Relaxed structures: AgIn

In AgIn, a fraction x of the Ag atoms was replaced by Au. Every composition used one cell of 10 atoms with 5 of these sites, and the atoms and the lattice relaxed.

AgIn (Pm), relaxed in LDA (SIESTA):
{"group": "Pm", "cell": {"a": 5.331, "b": 4.671, "c": 8.114, "beta": 105.51}, "sites": [["Ag", "1a", 0.314, 0, 0.0107], ["Ag", "1a", 0.7637, 0, 0.8061], ["Ag", "1a", 0.8771, 0, 0.174], ["Ag", "1b", 0.0625, 0.5, 0.8002], ["Ag", "1b", 0.5051, 0.5, 0.6011], ["In", "1a", 0.2019, 0, 0.6437], ["In", "1a", 0.5293, 0, 0.3898], ["In", "1b", 0.2112, 0.5, 0.1799], ["In", "1b", 0.6273, 0.5, 0.9687], ["In", "1b", 0.9081, 0.5, 0.4259]]}

Ag2Au3In5 (Pm), relaxed in PBEsol (VASP):
{"group": "Pm", "cell": {"a": 6.637, "b": 3.978, "c": 8.446, "beta": 109.9}, "sites": [["Ag", "1a", 0.311, 0, 0.0196], ["Ag", "1a", 0.8439, 0, 0.8528], ["Au", "1a", 0.7893, 0, 0.1895], ["Au", "1b", 0.104, 0.5, 0.7829], ["Au", "1b", 0.6054, 0.5, 0.6181], ["In", "1a", 0.2842, 0, 0.6366], ["In", "1a", 0.4881, 0, 0.3663], ["In", "1b", 0.0977, 0.5, 0.1481], ["In", "1b", 0.5813, 0.5, 0.9476], ["In", "1b", 0.8952, 0.5, 0.4385]]}

Ag2Au3In5 (Pm), relaxed in LDA (SIESTA):
{"group": "Pm", "cell": {"a": 6.755, "b": 3.731, "c": 8.596, "beta": 109.66}, "sites": [["Ag", "1a", 0.3071, 0, 0.0247], ["Ag", "1a", 0.8569, 0, 0.869], ["Au", "1a", 0.7705, 0, 0.1834], ["Au", "1b", 0.104, 0.5, 0.778], ["Au", "1b", 0.6277, 0.5, 0.6254], ["In", "1a", 0.289, 0, 0.6248], ["In", "1a", 0.4874, 0, 0.3636], ["In", "1b", 0.091, 0.5, 0.1559], ["In", "1b", 0.5676, 0.5, 0.9353], ["In", "1b", 0.8989, 0.5, 0.4401]]}

AgAu4In5 (Pm), relaxed in PBEsol (VASP):
{"group": "Pm", "cell": {"a": 6.648, "b": 4.006, "c": 8.351, "beta": 109.18}, "sites": [["Ag", "1a", 0.8359, 0, 0.8468], ["Au", "1a", 0.3087, 0, 0.0208], ["Au", "1a", 0.8066, 0, 0.193], ["Au", "1b", 0.0997, 0.5, 0.7804], ["Au", "1b", 0.596, 0.5, 0.6174], ["In", "1a", 0.2847, 0, 0.6385], ["In", "1a", 0.4961, 0, 0.3657], ["In", "1b", 0.0979, 0.5, 0.1427], ["In", "1b", 0.5798, 0.5, 0.9548], ["In", "1b", 0.8947, 0.5, 0.4397]]}

AgAu4In5 (Pm), relaxed in LDA (SIESTA):
{"group": "Pm", "cell": {"a": 6.52, "b": 4.008, "c": 8.324, "beta": 109.66}, "sites": [["Ag", "1a", 0.8339, 0, 0.8462], ["Au", "1a", 0.3106, 0, 0.0192], ["Au", "1a", 0.8083, 0, 0.1905], ["Au", "1b", 0.0955, 0.5, 0.7823], ["Au", "1b", 0.5957, 0.5, 0.6191], ["In", "1a", 0.2764, 0, 0.6347], ["In", "1a", 0.4974, 0, 0.3678], ["In", "1b", 0.1072, 0.5, 0.1479], ["In", "1b", 0.581, 0.5, 0.9551], ["In", "1b", 0.8941, 0.5, 0.4373]]}

AuIn (Pm), relaxed in r2SCAN (VASP):
{"group": "Pm", "cell": {"a": 6.893, "b": 3.893, "c": 8.506, "beta": 108.06}, "sites": [["Au", "1a", 0.3135, 0, 0.0295], ["Au", "1a", 0.7852, 0, 0.1944], ["Au", "1a", 0.8484, 0, 0.8646], ["Au", "1b", 0.1044, 0.5, 0.7738], ["Au", "1b", 0.6164, 0.5, 0.6196], ["In", "1a", 0.2893, 0, 0.6328], ["In", "1a", 0.4899, 0, 0.3661], ["In", "1b", 0.0802, 0.5, 0.1349], ["In", "1b", 0.5726, 0.5, 0.9436], ["In", "1b", 0.9, 0.5, 0.4407]]}

AuIn (Pm), relaxed in PBEsol (VASP):
{"group": "Pm", "cell": {"a": 6.786, "b": 3.839, "c": 8.523, "beta": 108.83}, "sites": [["Au", "1a", 0.312, 0, 0.0276], ["Au", "1a", 0.7822, 0, 0.1918], ["Au", "1a", 0.8488, 0, 0.8659], ["Au", "1b", 0.1028, 0.5, 0.7751], ["Au", "1b", 0.6199, 0.5, 0.6206], ["In", "1a", 0.2889, 0, 0.6308], ["In", "1a", 0.4885, 0, 0.3657], ["In", "1b", 0.0843, 0.5, 0.1411], ["In", "1b", 0.5712, 0.5, 0.9413], ["In", "1b", 0.9014, 0.5, 0.4401]]}

AuIn (Pm), relaxed in LDA (SIESTA):
{"group": "Pm", "cell": {"a": 6.788, "b": 3.727, "c": 8.594, "beta": 109.45}, "sites": [["Au", "1a", 0.3116, 0, 0.028], ["Au", "1a", 0.7754, 0, 0.1884], ["Au", "1a", 0.8538, 0, 0.8725], ["Au", "1b", 0.1013, 0.5, 0.7746], ["Au", "1b", 0.6264, 0.5, 0.6233], ["In", "1a", 0.2881, 0, 0.6237], ["In", "1a", 0.4895, 0, 0.3647], ["In", "1b", 0.0867, 0.5, 0.1485], ["In", "1b", 0.5662, 0.5, 0.9358], ["In", "1b", 0.9009, 0.5, 0.4404]]}
